Ca3Hf3Si2C2 (P-4m2)

Ca3Hf3Si2C2 was derived from Ca3Hf3Sn2C2 (P-4m2; itself made from Lu3SnC by substitution) by replacing Sn by Si.

The geometry is from r2SCAN (VASP, 520 eV cutoff) under symmetry constraints. Values from PBEsol (VASP) and the machine-learned potential PET-MAD-S 1.6 follow a separate relaxation.

Computing times, on virtual CPUs of a shared Intel Xeon server
Method | k-points | One run
r2SCAN (VASP) | 7×7×4 | 5.9 min on 1 CPU
PBEsol (VASP) | 7×7×4 | 3 min on 1 CPU
SCAN (VASP) | 7×7×4 | 10 min on 1 CPU
PET-MAD-S 1.6 | n/a | under 1 s on 1 CPU
One run is the wall time to compute the 10-atom cell from scratch, at fixed geometry with those k-points, plus any analysis of its bands, orbitals and charges, which differs between methods.

A machine-learned potential finds that this structure, once disturbed, distorts and gains at least 94 meV per atom. The formation energy's elemental references include diamond-cubic C. The density of states is a broadened average over interpolated bands, and can be 20% or more from the value at the Fermi level itself.

Method | Formation energy (eV/atom) | Volume per atom (Å³) | Bulk modulus (GPa) | Density of states at E_F (states/eV per atom)
r2SCAN | −0.267 | 19.38 | n/a | 0.47
PBEsol | −0.223 | 18.91 | n/a | 0.48
PET-MAD-S 1.6 | −0.275 | 19.26 | 97 | n/a

It has no band gap in r2SCAN, and the states at the Fermi level are mainly Hf d.

At 0 K, PET-MAD-S 1.6 finds it unstable, with imaginary vibration in a supercell of 40 atoms (down to 74i cm⁻¹).

data_Ca3Hf3Si2C2
_symmetry_space_group_name_H-M 'P-4m2'
_symmetry_Int_Tables_number 115
_cell_length_a 4.59
_cell_length_b 4.59
_cell_length_c 9.2
_cell_angle_alpha 90
_cell_angle_beta 90
_cell_angle_gamma 90
loop_
_atom_site_label
_atom_site_fract_x
_atom_site_fract_y
_atom_site_fract_z
C1 0.5 0.5 0.2344
Ca1 0 0.5 0.2606
Ca2 0.5 0.5 0.5
Si1 0 0 0
Si2 0 0 0.5
Hf1 0.5 0 0.2317
Hf2 0.5 0.5 0